Hg2C2P3N (P21)

This crystal was built from HgCN2 (P21/c) by replacing 75% of the N by P in an ordered pattern.

How was it computed?
r2SCAN+rVV10: meta-GGA DFT (our DFT code), gave the structure
HSE06: hybrid DFT (our DFT code), at the r2SCAN+rVV10 geometry

Computing times, on virtual CPUs of a shared AMD EPYC server
Method | k-points | One run
r2SCAN+rVV10 (our DFT code) | 6×5×5 | 1.8 min on 2 CPUs
HSE06 (our DFT code) | 3×3×3 | 1.8 min on 2 CPUs
One run is the wall time to compute the 16-atom cell from scratch, at fixed geometry with those k-points, plus any analysis of its bands, orbitals and charges, which differs between methods. Semilocal runs correct the energies, forces and stresses of HSE06 (our DFT code) for a coarse k-mesh, and a single run's time leaves them out.

An atom moved by 1.4 Å as the cell relaxed, so its bonds may not be those that it was built with. The cell's proportions changed by 24% as it relaxed. Spin-orbit coupling is left out of the properties listed below, though the crystal holds Hg. The formation energy's elemental references include diamond-cubic C and orthorhombic P. The HSE06 k-mesh is coarse, which can put its gap about 0.05 eV off.

Where are the atoms?
data_Hg2C2P3N
_symmetry_space_group_name_H-M 'P21'
_symmetry_Int_Tables_number 4
_cell_length_a 6.003
_cell_length_b 7.253
_cell_length_c 8.211
_cell_angle_alpha 90
_cell_angle_beta 102.77
_cell_angle_gamma 90
loop_
_atom_site_label
_atom_site_fract_x
_atom_site_fract_y
_atom_site_fract_z
C1 0.4537 0.548 0.0307
C2 0.429 0.4517 0.5138
N1 0.3622 0.0483 0.8849
P1 0.1736 0.4498 0.3701
P2 0.8092 0.0436 0.1163
P3 0.3384 0.9596 0.353
Hg1 0.0036 0.7069 0.493
Hg2 0.0068 0.2921 0.0038

What does the calculation predict?
Property | r2SCAN+rVV10 | HSE06
Band gap (eV) | 1.23 | 1.68
Formation energy (eV/atom) | 0.470 | n/a
Volume per atom (Å³) | 21.79 | n/a

In r2SCAN+rVV10 the gap is indirect; the valence edge is mainly P p. Local-orbital LDA in the program SIESTA has no result, as its relaxation didn't settle in 14 steps.

What is known of its stability?
At 0 K, r2SCAN+rVV10 finds no imaginary vibration at the zone centre. In r2SCAN+rVV10 it is unstable against its elements.